Relaxed structures: Fe5Ni

In Fe5Ni, every Fe atom was replaced by Co or Ru. Each began in the structure of Fe5Ni, and the atoms and the lattice relaxed within its symmetry.

Co5Ni (P4/mmm), spin-polarized, relaxed in r2SCAN:
{"group": "P4/mmm", "cell": {"a": 2.478, "c": 10.536}, "sites": [["Co", "1a", 0, 0, 0], ["Co", "2g", 0, 0, 0.3329], ["Co", "2h", 0.5, 0.5, 0.1675], ["Ni", "1d", 0.5, 0.5, 0.5]]}

Ru5Ni (P4/mmm), relaxed in PBEsol:
{"group": "P4/mmm", "cell": {"a": 2.647, "c": 11.07}, "sites": [["Ni", "1d", 0.5, 0.5, 0.5], ["Ru", "1a", 0, 0, 0], ["Ru", "2g", 0, 0, 0.3396], ["Ru", "2h", 0.5, 0.5, 0.1725]]}

Ru5Ni (P4/mmm), relaxed in HSE06:
{"group": "P4/mmm", "cell": {"a": 2.646, "c": 11.007}, "sites": [["Ni", "1d", 0.5, 0.5, 0.5], ["Ru", "1a", 0, 0, 0], ["Ru", "2g", 0, 0, 0.3398], ["Ru", "2h", 0.5, 0.5, 0.1728]]}

Ru5Ni (P4/mmm), held on the lattice of Fe5Ni, relaxed in r2SCAN:
{"group": "P4/mmm", "cell": {"a": 2.473, "c": 11.523}, "sites": [["Ni", "1d", 0.5, 0.5, 0.5], ["Ru", "1a", 0, 0, 0], ["Ru", "2g", 0, 0, 0.3403], ["Ru", "2h", 0.5, 0.5, 0.1714]]}

Ru5Ni (P4/mmm), held on the lattice of Fe5Ni, relaxed in PBEsol:
{"group": "P4/mmm", "cell": {"a": 2.407, "c": 11.396}, "sites": [["Ni", "1d", 0.5, 0.5, 0.5], ["Ru", "1a", 0, 0, 0], ["Ru", "2g", 0, 0, 0.341], ["Ru", "2h", 0.5, 0.5, 0.1714]]}

Ru5Ni (P4/mmm), held on the lattice of Fe5Ni, relaxed in HSE06:
{"group": "P4/mmm", "cell": {"a": 2.532, "c": 11.573}, "sites": [["Ni", "1d", 0.5, 0.5, 0.5], ["Ru", "1a", 0, 0, 0], ["Ru", "2g", 0, 0, 0.3375], ["Ru", "2h", 0.5, 0.5, 0.1705]]}
